Hf3TaC2N2 (Cmmm)

This crystal was built from Hf3ZrC2N2 (Cmmm; itself made from HfN by substitution) by replacing Zr by Ta.

Our DFT code relaxed the cell in r2SCAN, with our DFT code's soft PAW datasets, plane waves to 500 eV, Gaussian smearing of 0.1 eV. That geometry also served for the hybrid HISS+SOC (our DFT code). A copy was also relaxed with PBEsol (our DFT code) and the machine-learned potential PET-OMat-S.

Computing times, on virtual CPUs of a shared AMD EPYC server
Method | k-points | One run
r2SCAN (our DFT code) | 8×8×12 | 97 s on 1 CPU
PBEsol (our DFT code) | 8×8×12 | 61 s on 1 CPU
mBEEF (VASP) | 8×8×12 | not given
LAK (VASP) | 8×8×12 | not given
HSE06 (our DFT code) | 7×7×10 | 44 s on 8 CPUs
HISS+SOC (our DFT code) | 7×7×10 | 2.6 min on 16 CPUs
PET-OMat-S | n/a | under 1 s on 1 CPU
One run is the wall time to compute the 8-atom cell from scratch, at fixed geometry with those k-points, plus any analysis of its bands, orbitals and charges, which differs between methods.

The formation energy's elemental references include diamond-cubic C. HISS+SOC tends to make a metal's bands too wide and its moments too large, so a GGA is often nearer to measurement. HISS is a doubly range-separated hybrid on PBE, with exact exchange only at middle range. The density of states is a broadened average over interpolated bands, and can be 20% or more from the value at the Fermi level itself.

Formation energy (eV/atom): r2SCAN gives −1.390, PBEsol gives −1.335, PET-OMat-S gives −1.287
Volume per atom (Å³): r2SCAN gives 11.71, PBEsol gives 11.50, PET-OMat-S gives 11.80
Bulk modulus (GPa): PBEsol gives 287, PET-OMat-S gives 264
Density of states at E_F (states/eV per atom): r2SCAN gives 0.27, PBEsol gives 0.27, HISS+SOC gives 0.21
Shear modulus (GPa): PBEsol gives 196, PET-OMat-S gives 171
Debye temperature from elasticity (K): PBEsol gives 549, PET-OMat-S gives 516

It has no band gap in r2SCAN, and the states at the Fermi level are mainly Hf d and Ta d. It has none in HSE06 or HISS+SOC either.

At 0 K, PBEsol finds an imaginary vibration in a supercell of 128 atoms, which may only come from too few k-points.

The crystal is orthorhombic (Cmmm). Its primitive cell in extended XYZ format, in Å:
8
Lattice="3.2167 -4.5231 0 3.2167 4.5231 0 0 0 3.2184" pbc="T T T"
C 3.217 2.232 0
C 3.217 -2.232 0
N 4.812 0 1.609
N 1.621 0 1.609
Ta 3.217 0 0
Hf 0 0 0
Hf 1.608 -2.262 1.609
Hf 1.608 2.262 1.609